Relaxed structures: HfTaFe4

One point defect at a time was put into HfTaFe4: Fe vacancy (site 2 of 3); Fe vacancy (site 3 of 3); Ta-on-Fe antisite (site 3 of 3). The perfect cell has 36 atoms. Its lattice was held, and the atoms relaxed.

A neutral Fe vacancy (site 2 of 3) in HfTaFe4 (P-3m1), 36-atom cell, spin-polarized, relaxed in r2SCAN (doubtful: the result may have an error that comes from the set-up or the analysis):
{"group": "P-31m", "cell": {"a": 8.511, "c": 8.036}, "sites": [["Fe", "1a", 0, 0, 0], ["Fe", "2c", "1/3", "2/3", 0], ["Fe", "2d", "1/3", "2/3", 0.5], ["Fe", "6k", 0, 0.1654, 0.2673], ["Fe", "12l", 0.1652, 0.4971, 0.2539], ["Hf", "6k", 0, 0.3326, 0.9343], ["Ta", "6k", 0, 0.3364, 0.5565]]}

A neutral Fe vacancy (site 2 of 3) in HfTaFe4 (P-3m1), 36-atom cell, spin-polarized, relaxed in PBEsol (doubtful: the result may have an error that comes from the set-up or the analysis):
{"group": "P-31m", "cell": {"a": 8.25, "c": 7.869}, "sites": [["Fe", "1a", 0, 0, 0], ["Fe", "2c", "1/3", "2/3", 0], ["Fe", "2d", "1/3", "2/3", 0.5], ["Fe", "6k", 0, 0.1651, 0.2663], ["Fe", "12l", 0.1649, 0.4991, 0.2548], ["Hf", "6k", 0, 0.3324, 0.9346], ["Ta", "6k", 0, 0.3351, 0.5618]]}

A neutral Fe vacancy (site 3 of 3) in HfTaFe4 (P-3m1), 36-atom cell, spin-polarized, relaxed in r2SCAN:
35
Lattice="0 0 -8.0358 7.3711 4.2557 0 7.3711 -4.2557 0" pbc="T T T"
Hf 2.463 -1.405 -7.516
Hf 7.375 -1.421 -7.468
Hf 4.906 2.825 -7.516
Fe 4.916 -1.429 -5.98
Fe 9.839 -1.438 -5.997
Fe 1.251 0.709 -5.997
Fe 3.69 0.707 -5.973
Fe 6.152 0.713 -5.98
Fe 8.6 0.727 -5.994
Fe 11.064 0.712 -6.001
Fe 13.498 0.7 -5.994
Fe 7.373 2.829 -6.001
Ta 2.492 -1.403 -4.469
Ta 7.396 -1.433 -4.486
Ta 4.918 2.8 -4.469
Fe 7.378 -4.231 -4.007
Fe 9.81 -0.018 -4.007
Fe 5.032 -0.068 -3.91
Ta 2.488 1.401 -3.57
Ta 12.252 1.353 -3.594
Ta 7.412 1.48 -3.594
Fe 7.282 -2.76 -2.071
Fe 8.489 -0.671 -2.071
Fe 1.237 -0.701 -2.036
Fe 3.684 -0.724 -2.041
Fe 11.054 -0.721 -2.036
Fe 13.496 -0.701 -2.04
Fe 4.927 1.427 -2.041
Fe 9.812 1.43 -2.04
Hf 9.809 -2.826 -0.54
Hf 7.372 1.446 -0.513
Hf 12.261 1.404 -0.513
Fe 7.361 -4.23 -0.017
Fe 4.943 -0.016 -0.037
Fe 9.801 -0.004 -0.017

A neutral Fe vacancy (site 3 of 3) in HfTaFe4 (P-3m1), 36-atom cell, spin-polarized, relaxed in PBEsol (doubtful):
35
Lattice="0 0 -7.869 7.1446 4.1249 0 7.1446 -4.1249 0" pbc="T T T"
Hf 2.382 -1.376 -7.341
Hf 7.142 -1.373 -7.3
Hf 4.764 2.75 -7.341
Fe 5.943 -3.431 -5.864
Fe 8.349 -3.424 -5.859
Fe 4.76 -1.381 -5.866
Fe 9.522 -1.394 -5.859
Fe 5.958 0.693 -5.866
Fe 8.324 0.693 -5.864
Fe 10.725 0.694 -5.869
Fe 7.143 2.74 -5.869
Fe 3.581 0.683 -5.797
Ta 7.143 -1.374 -4.378
Ta 11.9 -1.35 -4.418
Ta 9.501 2.744 -4.418
Fe 7.147 -4.12 -3.914
Fe 4.82 -0.033 -3.868
Fe 9.523 -0.004 -3.914
Ta 2.401 1.364 -3.458
Ta 7.129 1.389 -3.483
Ta 11.887 1.382 -3.483
Fe 7.135 -2.681 -2.019
Fe 1.225 -0.672 -2.013
Fe 3.611 -0.694 -2.002
Fe 8.271 -0.714 -2.019
Fe 10.721 -0.725 -2.013
Fe 4.788 1.345 -2.002
Fe 9.527 1.391 -2.016
Fe 5.94 3.429 -2.016
Hf 4.763 -2.741 -0.548
Hf 9.52 -2.747 -0.515
Hf 7.137 1.37 -0.548
Fe 7.14 -4.12 -0.023
Fe 4.749 0.008 -0.04
Fe 9.519 0.001 -0.023

A neutral Ta-on-Fe antisite (site 3 of 3) in HfTaFe4 (P-3m1), 36-atom cell, spin-polarized, relaxed in r2SCAN:
36
Lattice="0 0 -8.0358 7.3711 4.2557 0 7.3711 -4.2557 0" pbc="T T T"
Fe 4.895 0.011 -8.002
Fe 9.83 0.003 -8.026
Fe 7.37 4.253 -8.026
Hf 2.466 -1.412 -7.51
Hf 7.383 -1.426 -7.479
Hf 4.913 2.826 -7.51
Fe 4.906 -1.436 -5.995
Fe 9.832 -1.429 -5.994
Fe 1.24 0.711 -5.994
Fe 3.656 0.726 -6.009
Fe 6.153 0.725 -5.995
Fe 8.592 0.726 -5.993
Fe 11.059 0.714 -5.999
Fe 13.495 0.707 -5.993
Fe 7.368 2.832 -5.999
Ta 2.469 -1.415 -4.46
Ta 7.395 -1.433 -4.529
Ta 4.917 2.825 -4.46
Fe 4.852 0.036 -4.07
Fe 0.001 -0.001 -4.019
Fe 9.83 0 -4.019
Ta 9.816 -2.83 -3.563
Ta 7.399 1.444 -3.589
Ta 12.277 1.382 -3.589
Ta 6.163 -0.721 -2.089
Fe 7.418 -2.874 -2.029
Fe 3.619 -0.704 -2.041
Fe 8.655 -0.731 -2.029
Fe 11.08 -0.7 -2.037
Fe 9.833 1.432 -2.037
Fe 4.876 1.473 -2.041
Fe 6.134 3.535 -2.037
Fe 8.603 3.521 -2.037
Hf 9.825 -2.835 -0.52
Hf 12.269 1.379 -0.49
Hf 7.397 1.452 -0.49

A neutral Ta-on-Fe antisite (site 3 of 3) in HfTaFe4 (P-3m1), 36-atom cell, spin-polarized, relaxed in PBEsol (doubtful):
36
Lattice="0 0 -7.869 7.1446 4.1249 0 7.1446 -4.1249 0" pbc="T T T"
Fe 7.143 -4.123 -7.867
Fe 9.524 0 -7.867
Fe 4.758 0.003 -7.814
Hf 2.396 -1.358 -7.33
Hf 7.166 -1.387 -7.305
Hf 4.755 2.729 -7.33
Fe 4.776 -1.396 -5.856
Fe 9.537 -1.388 -5.863
Fe 1.208 0.684 -5.863
Fe 3.541 0.706 -5.87
Fe 5.979 0.687 -5.856
Fe 8.333 0.701 -5.864
Fe 10.734 0.698 -5.861
Fe 13.086 0.683 -5.864
Fe 7.144 2.73 -5.861
Ta 7.168 -1.388 -4.453
Ta 2.411 -1.36 -4.424
Ta 4.765 2.717 -4.424
Fe 4.716 0.027 -3.988
Fe 7.145 -4.113 -3.938
Fe 9.516 -0.006 -3.938
Ta 9.513 -2.742 -3.465
Ta 11.889 1.293 -3.483
Ta 7.206 1.432 -3.483
Fe 7.159 -2.787 -1.997
Fe 3.486 -0.698 -2.005
Ta 5.958 -0.69 -2.004
Fe 8.374 -0.682 -1.997
Fe 10.725 -0.68 -2.011
Fe 13.078 -0.695 -2.017
Fe 9.522 1.396 -2.017
Fe 4.729 1.455 -2.005
Fe 8.333 3.427 -2.011
Hf 9.518 -2.745 -0.541
Hf 11.874 1.309 -0.485
Hf 7.185 1.437 -0.485
